Tetragonal Ca2CoPd2Sb4 from first principles

The starting structure is that of Ca2Pd3Sb4 (I4/mmm), with the Pd on one of its sites replaced by Co.

Method
VASP relaxed the atoms and the lattice in PBE, with PBE PAW potentials (Ca_pv, Co, Pd, Sb), a 520 eV cutoff, Gaussian smearing of 0.1 eV and 6×6×6 k-points along the computed cell's own vectors. The spins are collinear and spin–orbit coupling is left out, so no moment has an orbital part. An atom's moment is the part within a sphere round it, so the atoms' moments needn't add up to the cell's. In a test, such moments on V to Ni lay typically 0.2 to 0.4 μB from measured ordered moments. In a test, a search of spin orders like the one below ended with antiparallel spins for three in four known antiferromagnets, and with parallel ones for seven in eight ferromagnets.

Computing times, on virtual CPUs of a shared server
Method | k-points | Work | Runs | Total CPU time
PBE (VASP) | 6×6×6 | 1 cell of 18 atoms, relaxed | 4 | 6.9 h
A total includes any relaxation, mostly from another method's geometry, and further runs for band edges, spin states, other properties or references, whose cells and meshes can differ.

The PBE formation energy is against the pure elements, each relaxed by the same method, and has no fitted corrections. In a test on known compounds, such values lay typically 0.05 eV per atom from measured enthalpies, and over 0.18 in one case of ten. It doesn't show whether the crystal is stable against other compounds.

Structure
The crystal is tetragonal (I4/mmm). Its 18-atom cell in fractional coordinates:
a, b, c = 4.466, 4.466, 21.003 Å; α, β, γ = 96.1°, 83.9°, 90°
Ca 0.8114 0.1886 0.3773
Ca 0.1886 0.8114 0.6227
Ca 0.9436 0.0564 0.1129
Ca 0.0564 0.9436 0.8871
Co 0.75 0.75 0.5
Co 0.25 0.25 0.5
Pd 0.6572 0.3428 0.6856
Pd 0.3428 0.6572 0.3144
Pd 0.5 0 0
Pd 0 0.5 0
Sb 0.6197 0.8803 0.7606
Sb 0.7205 0.2795 0.559
Sb 0.8803 0.6197 0.2394
Sb 0.5383 0.4617 0.9234
Sb 0.3803 0.1197 0.2394
Sb 0.4617 0.5383 0.0766
Sb 0.1197 0.3803 0.7606
Sb 0.2795 0.7205 0.441

Spin moments in μB, in the same order of atoms:
PBE: 0.00 0.00 0.00 0.00 0.76 0.76 −0.01 −0.01 0.00 0.00 0.00 0.00 0.00 0.00 0.00 0.00 0.00 0.00

Results
Property | Method and value
Net spin moment of the 18-atom cell | PBE gives 1.39 μB
Formation energy | PBE gives −0.613 eV/atom
Volume | PBE gives 23.01 Å³ per atom

In PBE the state given has parallel spins, and no gap or one of under 0.1 eV. Its spins started with sizes of 2.5 μB on Co. The crystal was first relaxed from a start with parallel spins, and one other pattern of signs was then tried at that geometry. The first state is the one given. The other had antiparallel spins that cancel, and lay 63 meV per atom of Co above it. An order that wasn't tried may lie lower. The relaxation kept the symmetry of the atoms and their starting spins. Any distortions of under 0.02 Å were then averaged out.